Cd2HgZn2Te5 (R3m)

This crystal was built from Cd2HgZn2S5 (R3m; itself made from ZnS by substitution) by replacing S by Te.

We optimised the atoms and lattice with plane-wave r2SCAN in our DFT code, keeping the symmetry. For comparison we relaxed it with the hybrid HSE06 (our DFT code).

Computing times, on virtual CPUs of a shared AMD EPYC server
Method | k-points | One run
r2SCAN (our DFT code) | 7×7×7 | 2.1 min on 2 CPUs
DD-r2SCANH (our DFT code) | 4×4×4 | 3.5 min on 6 CPUs
HSE06 (our DFT code) | 4×4×4 | 3.2 min on 4 CPUs
One run is the wall time to compute the 10-atom cell from scratch, at fixed geometry with those k-points, plus any analysis of its bands, orbitals and charges, which differs between methods. One run of DD-r2SCANH (our DFT code) leaves out the run for its permittivity. Semilocal runs correct the energies, forces and stresses of HSE06 (our DFT code) for a coarse k-mesh, and a single run's time leaves them out.

Spin-orbit coupling is left out of the properties listed below, though the crystal holds Hg and Te. For the thermal conductivity, force constants were fitted to randomly displaced supercells, with k-meshes of their own, for the phonons' Boltzmann equation with three-phonon, four-phonon and isotope scattering. The crystal is perfect, ordered and at its 0 K volume, and conduction and scattering by electrons are left out. With r2SCAN or PBEsol, half of about 90 measured crystals came within a fifth and nine in ten within a factor of 2, not counting the softest and most anharmonic, for which no value is given. Heat that tunnels between modes is added, by Wigner's formula. A random alloy can conduct several times less than an ordered one, and tens of times less if its masses differ widely. The HSE06 k-mesh is coarse, which can put its gap about 0.05 eV off.

data_Cd2HgZn2Te5
_symmetry_space_group_name_H-M 'R3m'
_symmetry_Int_Tables_number 160
_cell_length_a 4.501
_cell_length_b 4.501
_cell_length_c 55.708
_cell_angle_alpha 90
_cell_angle_beta 90
_cell_angle_gamma 120
loop_
_atom_site_label
_atom_site_fract_x
_atom_site_fract_y
_atom_site_fract_z
Te1 0 0 0.6867
Te2 0 0 0.082
Te3 0 0 0.4851
Te4 0 0 0.2139
Te5 0 0 0.9502
Zn1 0 0 0.7344
Zn2 0 0 0.5328
Cd1 0 0 0.1328
Cd2 0 0 0.2647
Hg1 0 0 0.0008

At 0 K, r2SCAN finds no imaginary vibration at the zone centre, though the machine-learned potential PET-OMAD-S+D3(BJ) finds a vibration that is very soft or unstable.

Method | Band gap (eV) | Formation energy (eV/atom) | Volume per atom (Å³) | Mean lattice thermal conductivity at 300 K (W/(m K))
r2SCAN | 0.70 | −0.467 | 32.58 | 2.06
HSE06 | 1.10 | −0.523 | 32.79 | n/a

In r2SCAN the gap is direct; the valence edge is mainly Te p. GAM typically makes a semiconductor's gap 0.7 eV too narrow. GAM in the program VASP disagrees on the band gap, giving 0.11 eV. OptB86b-vdW in the program VASP disagrees on the band gap, giving 0.18 eV. mBJ in the program VASP has no result, as it failed a test of convergence.